Relaxed structures from a DFT study of interstitial F in CdSe (P63mc)

They can include metastable forms and reference structures, such as a clean host or a free molecule. Learned potentials proposed many of the starting structures, and made any amorphous part.

A periodic cell (Cd48FSe48, charge +1), relaxed in r2SCAN+rVV10:
97
Lattice="0 0 14.0861 12.9489 7.476 0 0 14.9521 0" pbc="T T T"
Cd 6.473 6.266 0.004
Cd 10.833 6.265 0.036
Cd 4.31 9.985 0.028
Cd 8.64 10.005 0.019
Cd 12.946 9.957 -0.001
Cd 6.443 13.707 0.015
Cd 10.805 13.706 0.007
Cd 12.944 17.491 0.005
Cd 4.313 2.501 0.056
Cd 2.139 6.249 0.063
Cd 8.648 17.347 0.069
Se 0.016 2.501 2.642
Se 0.021 10.011 2.643
Se 2.162 13.705 2.641
Se 10.833 13.731 2.645
Se 4.328 2.519 2.697
Se 2.187 6.239 2.693
Se 6.477 6.254 2.65
Se 10.824 6.265 2.666
Se 4.33 9.974 2.66
Se 8.655 10.014 2.651
Se 6.454 13.713 2.651
Se 8.64 17.392 2.693
Cd 8.653 19.926 3.4
Cd 0.015 4.984 3.538
Cd 2.159 8.746 3.522
Cd 6.504 8.759 3.509
Cd 10.804 8.763 3.523
Cd 4.308 12.459 3.543
Cd 8.647 12.526 3.482
Cd 2.158 16.19 3.52
Cd 10.844 16.211 3.537
Cd 4.345 4.998 3.585
Cd 0.013 12.489 3.572
Cd 6.463 16.184 3.576
Se 8.646 12.515 6.132
Se 8.721 19.863 6.054
Se 2.174 1.272 6.17
Se 0.036 4.969 6.179
Se 2.153 8.74 6.173
Se 10.792 8.738 6.17
Se 6.492 8.794 6.154
Se 0.034 12.485 6.208
Se 4.324 12.463 6.186
Se 6.472 16.191 6.214
Se 10.836 16.179 6.179
Se 4.395 5.054 6.255
Cd 6.649 6.276 6.848
Cd 4.326 2.534 7.025
Cd 10.796 6.234 6.985
Cd 2.174 6.256 7.044
Cd 8.66 10.039 7.009
Cd 10.827 13.684 7.024
Cd 8.664 17.414 7.006
Cd 0.002 2.485 7.059
Cd 0.005 9.983 7.069
Cd 4.302 9.973 7.063
Cd 2.197 13.749 7.066
Cd 6.485 13.694 7.069
Se 7.216 6.476 9.572
Se 0.042 2.458 9.705
Se 1.984 6.3 9.686
F 5.334 6.312 9.736
Se 10.52 6.285 9.652
Se 4.361 9.884 9.717
Se 0.007 10.039 9.712
Se 8.763 10.164 9.651
Se 2.097 13.68 9.711
Se 6.374 13.691 9.71
Se 10.775 13.717 9.67
Se 8.644 17.286 9.667
Se 4.342 17.447 9.683
Cd 12.793 20.03 10.518
Cd 2.148 8.766 10.632
Cd 10.8 8.775 10.579
Cd 6.66 8.988 10.623
Cd 4.241 12.377 10.58
Cd 12.85 12.413 10.595
Cd 8.587 12.617 10.604
Cd 2.204 16.162 10.582
Cd 6.454 16.155 10.62
Cd 10.876 16.164 10.579
Cd 3.84 4.818 10.709
Cd 8.762 19.574 10.829
Se 2.174 1.259 13.222
Se 0.008 4.979 13.225
Se 10.774 8.734 13.209
Se 6.48 8.752 13.219
Se 4.294 12.456 13.214
Se 8.62 12.494 13.235
Se 6.46 16.205 13.238
Se 10.816 16.196 13.216
Se 12.932 19.968 13.161
Se 4.308 5 13.258
Se 2.153 8.737 13.258
Se 8.647 19.894 13.381
Cd 2.14 13.714 14.084

A periodic cell (Cd24FSe24, charge +1), relaxed in HSE06:
49
Lattice="8.6326 0 -7.0431 -4.3163 7.476 -7.0431 4.3163 7.476 7.0431" pbc="T T T"
F 5.477 9.944 -11.328
Cd 4.339 4.968 -10.513
Cd 2.009 8.479 -10.4
Se 4.28 4.966 -7.892
Se 6.452 8.722 -7.89
Se 2.091 8.664 -7.829
Cd 8.466 2.498 -7.296
Cd 4.256 9.962 -7.088
Cd 6.436 13.668 -7.058
Cd 2.117 6.158 -6.981
Cd 6.423 6.227 -7.034
Cd 8.617 9.965 -7.025
Se 7.997 2.786 -4.573
Se 4.433 2.524 -4.411
Se -2.16 6.195 -4.427
Se 2.147 6.215 -4.354
Se 6.354 6.374 -4.409
Se 0.173 10.012 -4.387
Se 4.359 10.017 -4.448
Se 8.684 9.981 -4.398
Se 6.483 13.617 -4.414
Cd -0.009 4.932 -3.561
Cd 2.234 1.297 -3.493
Cd 4.31 5.002 -3.477
Cd 8.506 5.288 -3.463
Cd 2.3 8.711 -3.511
Cd 6.502 8.842 -3.502
Cd 4.28 12.463 -3.506
Cd -1.603 8.464 -3.35
Se 10.669 8.647 -0.955
Se -0.063 5.021 -0.918
Se 8.569 4.983 -0.874
Se 2.123 8.699 -0.874
Se 6.417 8.718 -0.87
Se 4.274 12.448 -0.868
Se -0.032 12.45 -0.863
Se 2.084 1.279 -0.838
Se 4.297 4.966 -0.849
Cd 4.249 2.493 0.033
Cd 2.124 6.2 -0.032
Cd 6.429 6.241 0.04
Cd 8.568 9.941 -0.022
Cd 4.26 9.955 0.003
Cd 2.122 13.711 -0.037
Se 2.134 6.167 2.616
Se 4.356 9.926 2.646
Se 6.473 6.286 2.679
Cd 2.186 8.667 3.445
Cd 4.322 5.015 3.555

A periodic cell (Cd24FSe24, net moment 1 μB), relaxed in HSE06:
49
Lattice="8.6326 0 -7.0431 -4.3163 7.476 -7.0431 4.3163 7.476 7.0431" pbc="T T T"
Cd 4.332 4.996 -10.515
Cd 1.9 8.471 -10.389
Se 6.414 8.721 -7.989
Se 4.291 4.94 -7.883
Se 2.072 8.648 -7.812
Cd 8.58 9.929 -7.084
Cd 4.253 9.954 -7.094
Cd 8.562 2.506 -7.048
Cd 2.126 6.149 -6.98
Cd 6.434 6.242 -7.033
Cd -0.084 9.962 -6.945
Se 7.781 2.734 -4.535
Se 4.248 2.458 -4.368
Se -2.19 6.303 -4.391
Se 6.441 6.335 -4.4
Se 0.327 9.978 -4.359
Se 4.397 9.989 -4.443
Se 8.666 10.009 -4.433
Se 6.442 13.6 -4.404
Se 2.186 6.163 -4.348
Cd 8.62 5.043 -3.554
Cd 2.066 1.277 -3.451
Cd -0.045 5.026 -3.518
Cd 4.385 4.951 -3.512
Cd 2.388 8.628 -3.472
Cd 10.766 8.693 -3.548
Cd -1.842 8.768 -3.549
Cd 6.535 8.802 -3.497
Cd -0.005 12.438 -3.524
Cd 4.245 12.439 -3.504
Se 4.305 4.942 -0.864
Se -0.052 4.998 -0.88
Se 8.582 4.969 -0.906
Se 6.434 8.713 -0.861
Se 10.736 8.677 -0.91
Se -0.048 12.435 -0.877
Se 4.267 12.435 -0.858
Se 2.086 1.241 -0.806
Se 2.142 8.675 -0.848
Cd 2.137 6.168 -0.007
Cd 6.439 6.217 0.017
Cd 10.74 6.205 -0.017
Cd 4.276 9.943 0.027
Cd 8.611 9.91 0.027
Cd 2.101 13.67 0.008
F 1.577 2.905 2.366
Se 2.165 6.212 2.636
Se 6.453 6.28 2.665
Se 4.269 10.005 2.667

A periodic cell (Cd24FSe24, charge -1), relaxed in HSE06:
49
Lattice="8.6326 0 -7.0431 -4.3163 7.476 -7.0431 4.3163 7.476 7.0431" pbc="T T T"
Cd 4.348 5.285 -10.51
Cd 2.434 8.599 -10.518
Cd 6.259 8.596 -10.496
F 4.323 7.487 -9.713
Se 4.292 4.886 -7.874
Se 2.054 8.744 -7.878
Se 6.53 8.752 -7.857
Cd 2.181 6.243 -7.073
Cd 6.398 6.237 -7.073
Cd 4.285 9.879 -7.076
Cd -0.09 9.957 -6.969
Cd 8.657 9.998 -6.963
Se 8.666 2.621 -4.525
Se -2.028 6.195 -4.521
Se 6.404 13.662 -4.527
Se 2.24 6.249 -4.413
Se 6.482 6.289 -4.412
Se 4.307 9.942 -4.414
Se 4.472 2.428 -4.35
Se -0.118 9.916 -4.343
Se 8.67 10.136 -4.337
Cd 2.249 1.262 -3.582
Cd 4.372 4.938 -3.55
Cd 0.093 4.991 -3.577
Cd 8.654 5.057 -3.577
Cd 2.112 8.754 -3.552
Cd 6.542 8.792 -3.558
Cd 4.308 12.436 -3.577
Se 2.122 1.238 -0.938
Se 8.588 4.919 -0.934
Se -0.046 5.01 -0.933
Se 4.276 4.953 -0.892
Se 2.137 8.728 -0.891
Se 6.471 8.69 -0.898
Se 10.765 8.691 -0.931
Se -0.002 12.448 -0.932
Se 4.344 12.445 -0.932
Cd -0.038 2.5 -0.1
Cd 10.75 6.18 -0.105
Cd 2.167 13.688 -0.096
Cd 2.123 6.222 -0.038
Cd 6.45 6.189 -0.04
Cd 4.312 9.953 -0.041
Cd 8.624 9.893 0.068
Se 6.467 6.228 2.608
Se 2.19 6.292 2.61
Se 4.381 9.967 2.606
Cd 4.319 4.954 3.466
Cd 2.169 8.792 3.47

A periodic cell (Cd24FSe24, charge +1), relaxed in DD-RSH-CAM:
49
Lattice="8.6326 0 -7.0431 -4.3163 7.476 -7.0431 4.3163 7.476 7.0431" pbc="T T T"
F 5.433 9.911 -11.331
Cd 4.337 4.958 -10.518
Cd 2.008 8.47 -10.39
Se 4.283 4.966 -7.891
Se 6.447 8.734 -7.889
Se 2.103 8.664 -7.82
Cd 4.258 9.972 -7.082
Cd 6.44 13.672 -7.055
Cd 2.12 6.155 -6.979
Cd 6.419 6.236 -7.031
Cd 8.623 9.967 -7.032
Se 8.024 2.766 -4.573
Se 4.446 2.522 -4.409
Se -2.175 6.208 -4.434
Se 2.148 6.205 -4.352
Se 6.348 6.372 -4.405
Se 0.17 10.014 -4.384
Se 4.354 10.012 -4.442
Se 8.681 9.973 -4.401
Se 6.481 13.61 -4.412
Cd -0.026 4.942 -3.564
Cd 2.243 1.302 -3.507
Cd 4.306 4.997 -3.472
Cd 8.504 5.275 -3.464
Cd 2.296 8.702 -3.512
Cd 6.497 8.837 -3.497
Cd 4.274 12.458 -3.508
Cd -1.633 8.487 -3.356
Se 10.675 8.648 -0.957
Se -0.061 5.03 -0.918
Se 8.572 4.988 -0.872
Se 2.132 8.704 -0.874
Se 6.423 8.721 -0.863
Se -0.031 12.452 -0.862
Se 4.273 12.452 -0.867
Se 2.098 1.286 -0.846
Se 4.297 4.968 -0.842
Cd -0.152 2.504 -0.279
Cd 4.262 2.496 0.038
Cd 2.126 6.208 -0.035
Cd 6.43 6.243 0.04
Cd 8.578 9.943 -0.018
Cd 4.268 9.962 0.009
Cd 2.121 13.719 -0.043
Se 2.131 6.154 2.615
Se 6.472 6.286 2.676
Se 4.352 9.931 2.654
Cd 2.181 8.657 3.444
Cd 4.322 5.015 3.553

A periodic cell (Cd24FSe24, net moment 1 μB), relaxed in DD-RSH-CAM:
49
Lattice="8.6326 0 -7.0431 -4.3163 7.476 -7.0431 4.3163 7.476 7.0431" pbc="T T T"
Cd 4.334 4.996 -10.516
Cd 1.895 8.464 -10.383
Se 6.41 8.723 -7.996
Se 4.292 4.94 -7.882
Se 2.069 8.65 -7.806
Cd 8.578 9.929 -7.085
Cd 4.253 9.954 -7.094
Cd 8.57 2.507 -7.044
Cd 2.126 6.149 -6.979
Cd 6.434 6.245 -7.034
Cd -0.088 9.963 -6.94
Se 7.781 2.728 -4.529
Se 4.251 2.457 -4.369
Se -2.193 6.311 -4.391
Se 6.446 6.333 -4.399
Se 0.325 9.973 -4.355
Se 4.399 9.989 -4.443
Se 8.667 10.01 -4.434
Se 6.443 13.595 -4.406
Se 2.186 6.161 -4.347
Cd 8.627 5.039 -3.557
Cd -1.856 8.782 -3.559
Cd 2.066 1.278 -3.451
Cd -0.048 5.028 -3.519
Cd 4.386 4.951 -3.511
Cd 2.389 8.627 -3.472
Cd 10.767 8.694 -3.547
Cd 6.537 8.802 -3.497
Cd -0.007 12.435 -3.526
Cd 4.243 12.438 -3.504
Se 4.306 4.941 -0.864
Se -0.054 4.998 -0.881
Se 8.582 4.969 -0.909
Se 6.434 8.713 -0.86
Se 10.743 8.68 -0.908
Se -0.048 12.434 -0.878
Se 4.268 12.436 -0.858
Se 2.089 1.238 -0.806
Se 2.14 8.674 -0.847
Cd 2.137 6.166 -0.007
Cd 6.44 6.217 0.017
Cd 10.74 6.205 -0.018
Cd 4.276 9.943 0.028
Cd 8.613 9.909 0.026
Cd 2.1 13.669 0.008
F 1.569 2.908 2.364
Se 2.168 6.214 2.635
Se 6.451 6.28 2.666
Se 4.269 10.007 2.668

A periodic cell (Cd24FSe24, charge -1), relaxed in DD-RSH-CAM:
49
Lattice="8.6326 0 -7.0431 -4.3163 7.476 -7.0431 4.3163 7.476 7.0431" pbc="T T T"
Cd 4.344 5.294 -10.504
Cd 2.439 8.587 -10.509
Cd 6.246 8.593 -10.489
F 4.325 7.486 -9.721
Se 4.302 4.885 -7.867
Se 2.057 8.744 -7.87
Se 6.536 8.76 -7.848
Cd 2.19 6.242 -7.075
Cd 6.403 6.246 -7.075
Cd 4.288 9.882 -7.078
Cd -0.087 9.958 -6.97
Cd 8.662 10.005 -6.963
Se 8.66 2.622 -4.529
Se -2.03 6.195 -4.526
Se 6.396 13.657 -4.532
Se 2.24 6.237 -4.412
Se 6.481 6.293 -4.414
Se 4.299 9.939 -4.415
Se 4.476 2.424 -4.348
Se -0.123 9.908 -4.34
Se 8.662 10.143 -4.336
Cd 2.254 1.253 -3.583
Cd 0.085 4.985 -3.577
Cd 8.649 5.056 -3.579
Cd 2.106 8.744 -3.551
Cd 6.537 8.796 -3.556
Cd 4.3 12.434 -3.578
Cd 4.377 4.934 -3.549
Se 2.124 1.245 -0.941
Se 8.592 4.92 -0.936
Se -0.043 5.011 -0.933
Se 4.271 4.957 -0.889
Se 2.147 8.735 -0.888
Se 6.479 8.687 -0.895
Se 10.766 8.689 -0.935
Se 4.346 12.448 -0.932
Se 0.004 12.451 -0.936
Cd -0.04 2.5 -0.102
Cd 10.757 6.18 -0.107
Cd 2.17 13.695 -0.1
Cd 2.12 6.23 -0.038
Cd 6.451 6.185 -0.044
Cd 4.324 9.958 -0.042
Cd 8.633 9.895 0.067
Se 6.456 6.218 2.605
Se 2.183 6.297 2.61
Se 4.385 9.961 2.608
Cd 4.304 4.946 3.463
Cd 2.162 8.802 3.466
